Relaxed structures: Zr2PtSi2

One point defect at a time was put into Zr2PtSi2: Zr-on-Si antisite; Pt-on-Si antisite. The perfect cell has 35 atoms. Its lattice was held, and the atoms relaxed.

A neutral Zr-on-Si antisite in Zr2PtSi2 (Immm), 35-atom cell, relaxed in r2SCAN:
35
Lattice="0 0 -8.2652 1.899 8.0835 4.1326 7.5958 -5.389 0" pbc="T T T"
Zr 5.646 -2.651 -6.529
Zr 3.786 -0.012 -5.846
Zr 7.581 0.012 -5.803
Pt 3.796 -2.681 -4.133
Pt 7.611 -2.701 -4.133
Si 1.92 -1.18 -4.133
Si 5.705 -1.191 -4.133
Si 5.607 1.127 -4.133
Si 1.92 1.187 -4.133
Pt 7.484 2.595 -4.133
Pt 3.801 2.722 -4.133
Si 1.887 4.242 -4.133
Si 5.714 4.2 -4.133
Si 1.903 6.575 -4.133
Zr 7.581 0.012 -2.462
Zr 3.786 -0.012 -2.419
Zr 3.81 5.382 -2.446
Zr 5.646 -2.651 -1.736
Zr 5.697 2.683 -1.704
Zr 1.972 2.767 -1.725
Zr 1.893 8.041 -1.619
Zr 7.592 -3.966 0
Si 3.86 -1.557 0
Si 7.593 -1.423 0
Pt 2.003 -0.084 0
Pt 5.684 0.038 0
Si 3.78 1.544 0
Si 7.581 1.503 0
Si 3.819 3.906 0
Si 7.582 3.878 0
Pt 1.903 5.405 0
Zr 1.893 8.041 1.619
Zr 5.697 2.683 1.704
Zr 1.972 2.767 1.725
Zr 3.81 5.382 2.446

A neutral Zr-on-Si antisite in Zr2PtSi2 (Immm), 35-atom cell, relaxed in PBEsol:
35
Lattice="0 0 -8.1922 1.8932 8.0334 4.0961 7.573 -5.3556 0" pbc="T T T"
Zr 5.635 -2.636 -6.476
Zr 3.776 -0.014 -5.796
Zr 7.559 0.013 -5.754
Pt 3.785 -2.669 -4.096
Pt 7.587 -2.682 -4.096
Si 1.916 -1.174 -4.096
Si 5.685 -1.186 -4.096
Si 5.59 1.123 -4.096
Si 1.912 1.183 -4.096
Pt 7.464 2.578 -4.096
Pt 3.787 2.704 -4.096
Si 1.882 4.213 -4.096
Si 5.694 4.172 -4.096
Si 1.897 6.537 -4.096
Zr 3.776 -0.014 -2.396
Zr 7.559 0.013 -2.438
Zr 3.796 5.348 -2.422
Zr 5.635 -2.636 -1.716
Zr 1.958 2.748 -1.706
Zr 5.68 2.667 -1.691
Zr 1.889 7.992 -1.613
Zr 7.568 -3.938 0
Si 3.847 -1.545 0
Si 7.57 -1.413 0
Pt 1.995 -0.082 0
Pt 5.667 0.037 0
Si 3.771 1.532 0
Si 7.559 1.494 0
Si 3.806 3.882 0
Si 7.562 3.858 0
Pt 1.9 5.374 0
Zr 1.889 7.992 1.613
Zr 1.958 2.748 1.706
Zr 5.68 2.667 1.691
Zr 3.796 5.348 2.422

A neutral Pt-on-Si antisite in Zr2PtSi2 (Immm), 35-atom cell, relaxed in r2SCAN:
35
Lattice="0 0 -8.2652 1.899 8.0835 4.1326 7.5958 -5.389 0" pbc="T T T"
Zr 5.627 -2.697 -6.553
Zr 3.789 -0.007 -5.834
Zr 7.596 -0.001 -5.818
Pt 3.798 -2.695 -4.133
Pt 7.597 -2.693 -4.133
Si 1.902 -1.177 -4.133
Si 5.696 -1.18 -4.133
Si 1.887 1.181 -4.133
Si 5.65 1.165 -4.133
Pt 7.538 2.594 -4.133
Pt 3.785 2.696 -4.133
Si 1.89 4.226 -4.133
Si 5.694 4.174 -4.133
Si 1.905 6.591 -4.133
Zr 3.789 -0.007 -2.431
Zr 7.596 -0.001 -2.448
Zr 3.806 5.376 -2.439
Zr 5.627 -2.697 -1.713
Zr 1.977 2.701 -1.702
Zr 5.7 2.68 -1.69
Zr 9.485 2.695 -1.726
Pt 7.586 -3.697 0
Si 3.826 -1.539 0
Si 7.605 -1.417 0
Pt 1.945 -0.093 0
Pt 5.704 0.01 0
Si 3.795 1.501 0
Si 7.609 1.516 0
Si 3.813 3.876 0
Si 7.604 3.872 0
Pt 1.914 5.399 0
Zr 1.977 2.701 1.702
Zr 5.7 2.68 1.69
Zr 9.485 2.695 1.726
Zr 3.806 5.376 2.439

A neutral Pt-on-Si antisite in Zr2PtSi2 (Immm), 35-atom cell, relaxed in PBEsol:
35
Lattice="0 0 -8.1922 1.8932 8.0334 4.0961 7.573 -5.3556 0" pbc="T T T"
Zr 5.617 -2.679 -6.497
Zr 3.779 -0.009 -5.784
Zr 7.572 0 -5.769
Pt 7.574 -2.675 -4.096
Si 1.896 -1.17 -4.096
Si 5.678 -1.176 -4.096
Si 1.883 1.175 -4.096
Si 5.631 1.159 -4.096
Pt 7.517 2.579 -4.096
Pt 3.773 2.681 -4.096
Si 5.678 4.148 -4.096
Si 1.884 4.197 -4.096
Si 1.898 6.55 -4.096
Zr 3.779 -0.009 -2.408
Zr 7.572 0 -2.423
Zr 3.795 5.343 -2.416
Zr 5.617 -2.679 -1.695
Zr 1.964 2.686 -1.687
Zr 5.681 2.663 -1.677
Zr 9.458 2.682 -1.715
Pt 7.566 -3.689 0
Si 3.816 -1.527 0
Si 7.582 -1.413 0
Pt 1.938 -0.092 0
Pt 5.688 0.013 0
Si 3.783 1.49 0
Si 7.587 1.507 0
Si 3.8 3.854 0
Si 7.579 3.852 0
Pt 1.908 5.368 0
Pt 5.679 5.355 0
Zr 1.964 2.686 1.687
Zr 5.681 2.663 1.677
Zr 9.458 2.682 1.715
Zr 3.795 5.343 2.416
